Crystal record: BaSrPt2As2 (P-3m1)

The starting structure is that of SrPtAs (P6_3/mmc), with 1/2 of the Sr replaced by Ba in one ordered arrangement.

The geometry is from PBEsol (VASP, 450 eV cutoff) under symmetry constraints. Values from the machine-learned potential PET-OMAD-S follow a separate relaxation.

Computing times, on virtual CPUs of a shared server
Method | k-points | One run
PBEsol (VASP) | 10×10×4 | 2.5 min on 1 CPU
PET-OMAD-S | n/a | under 1 s on 1 CPU
One run is the wall time to compute the 6-atom cell from scratch, at fixed geometry with those k-points, plus any analysis of its bands, orbitals and charges, which differs between methods.

The density of states is a broadened average over interpolated bands, and can be 20% or more from the value at the Fermi level itself.

The crystal is trigonal (P-3m1). Its primitive cell in extended XYZ format, in Å:
6
Lattice="2.1351 0 3.6981 2.1351 0 -3.6981 0 9.2461 0" pbc="T T T"
As 2.135 6.863 -1.233
As 2.135 2.383 1.233
Sr 0 4.623 0
Ba 0 0 0
Pt 2.135 2.435 -1.233
Pt 2.135 6.811 1.233

At 0 K, PET-OMAD-S finds no imaginary vibration in a supercell of 24 atoms.

Formation energy (eV/atom): PBEsol gives −0.976, PET-OMAD-S gives −0.957
Volume per atom (Å³): PBEsol gives 24.34, PET-OMAD-S gives 24.29
Bulk modulus (GPa): PET-OMAD-S gives 72
Density of states at E_F (states/eV per atom): PBEsol gives 0.65

It has no band gap in PBEsol, and the states at the Fermi level are mainly Pt d and As p.